Relaxed structures: AuAg6Zn2

Films of AuAg6Zn2 were cut with (001) or (110) faces. Each has the bulk's composition, and bare surfaces. Indices refer to the conventional cell of the ordered crystal (C2/m). The in-plane lattice was held at the bulk's, and all atoms relaxed.

AuAg6Zn2 (C2/m), relaxed in PBEsol:
{"group": "C2/m", "cell": {"a": 10.236, "b": 2.985, "c": 9.992, "beta": 108.77}, "sites": [["Ag", "4i", 0.018, 0, 0.3485], ["Ag", "4i", 0.1725, 0.5, 0.8764], ["Ag", "4i", 0.185, 0.5, 0.5832], ["Au", "2a", 0, 0, 0], ["Zn", "4i", 0.1509, 0.5, 0.2091]]}

The (001) surface of AuAg6Zn2 (C2/m), 9.5 Å film, relaxed in r2SCAN:
9
Lattice="2.9993 0 0 -1.4996 5.1994 0 0 0 20.8882" pbc="T T F"
Ag 0 5.121 6.552
Ag 0 2.276 7.006
Zn 1.5 4.007 8.423
Ag 1.5 1.04 9.257
Au 0 3.267 10.444
Ag 0 0.294 11.631
Zn 1.5 2.527 12.465
Ag 0 4.257 13.883
Ag 0 1.412 14.336

The (001) surface of AuAg6Zn2 (C2/m), 9.5 Å film, relaxed in PBEsol:
9
Lattice="2.9853 0 0 -1.4926 5.1185 0 0 0 20.8882" pbc="T T F"
Ag 0 5.052 6.574
Ag 0 2.248 7.08
Zn 1.493 3.987 8.441
Ag 1.493 1.033 9.28
Au 0 3.216 10.444
Ag 0 0.28 11.609
Zn 1.493 2.445 12.447
Ag 0 4.184 13.808
Ag 0 1.38 14.314

The (110) surface of AuAg6Zn2 (C2/m), 11.4 Å film, relaxed in r2SCAN:
36
Lattice="5.4113 -0.0109 0 -2.2973 9.6179 0 0 0 23.5501" pbc="T T F"
Ag 1.735 1.31 6.714
Ag 2.666 4.066 6.715
Zn 3.435 8.024 6.753
Au 4.503 0.555 7.299
Ag -0.024 3.556 7.426
Ag 1.343 6.457 7.483
Ag -1.319 5.987 8.285
Ag -0.083 8.76 8.416
Zn 3.27 2.365 8.61
Zn 2.654 8.146 9.268
Ag 1.835 4.464 9.442
Ag 0.786 1.626 9.463
Ag -0.79 3.959 10.318
Au 3.737 0.52 10.419
Ag 0.491 6.79 10.381
Ag 3.224 6.258 11.2
Ag -1.145 9.029 11.24
Zn 2.457 2.676 11.311
Zn 1.823 8.301 12.239
Ag 0.014 1.959 12.31
Ag 1.057 4.719 12.35
Au 2.841 0.839 13.131
Ag 3.79 4.187 13.169
Ag -0.34 7.029 13.232
Ag 2.446 6.513 14.108
Ag -1.917 9.362 14.087
Zn 1.627 2.831 14.282
Zn 1.011 8.613 14.94
Ag 4.363 2.217 15.134
Ag 0.188 5.001 15.265
Ag 2.937 4.52 16.067
Ag -1.106 7.432 16.124
Au 2.075 0.804 16.251
Ag 4.842 0.049 16.836
Zn 0.845 2.953 16.797
Ag 1.614 6.911 16.835

The (110) surface of AuAg6Zn2 (C2/m), 11.4 Å film, relaxed in PBEsol:
36
Lattice="5.3317 -0.0007 0 -2.2456 9.5027 0 0 0 23.5501" pbc="T T F"
Ag 1.744 1.295 6.746
Ag 2.646 4.039 6.731
Zn 3.459 7.865 6.762
Au 4.476 0.495 7.385
Ag 0.002 3.481 7.446
Ag 1.334 6.406 7.5
Ag -1.268 5.869 8.334
Ag -0.078 8.669 8.454
Zn 3.236 2.357 8.615
Zn 2.645 8.026 9.284
Ag 1.813 4.431 9.439
Ag 0.799 1.603 9.48
Ag -0.758 3.88 10.335
Au 3.685 0.527 10.43
Ag 0.503 6.724 10.389
Ag 3.202 6.168 11.202
Ag -1.115 8.93 11.245
Zn 2.414 2.674 11.315
Zn 1.824 8.185 12.235
Ag 0.021 1.93 12.305
Ag 1.036 4.691 12.348
Au 2.798 0.829 13.12
Ag 3.735 4.135 13.161
Ag -0.336 6.98 13.215
Ag 2.425 6.427 14.111
Ag -1.893 9.256 14.07
Zn 1.594 2.833 14.266
Zn 1.002 8.502 14.935
Ag 4.316 2.189 15.096
Ag 0.174 4.99 15.216
Ag 2.904 4.453 16.05
Ag -1.096 7.378 16.104
Au 2.008 0.861 16.165
Ag 4.74 0.061 16.804
Zn 0.779 2.994 16.788
Ag 1.592 6.819 16.819
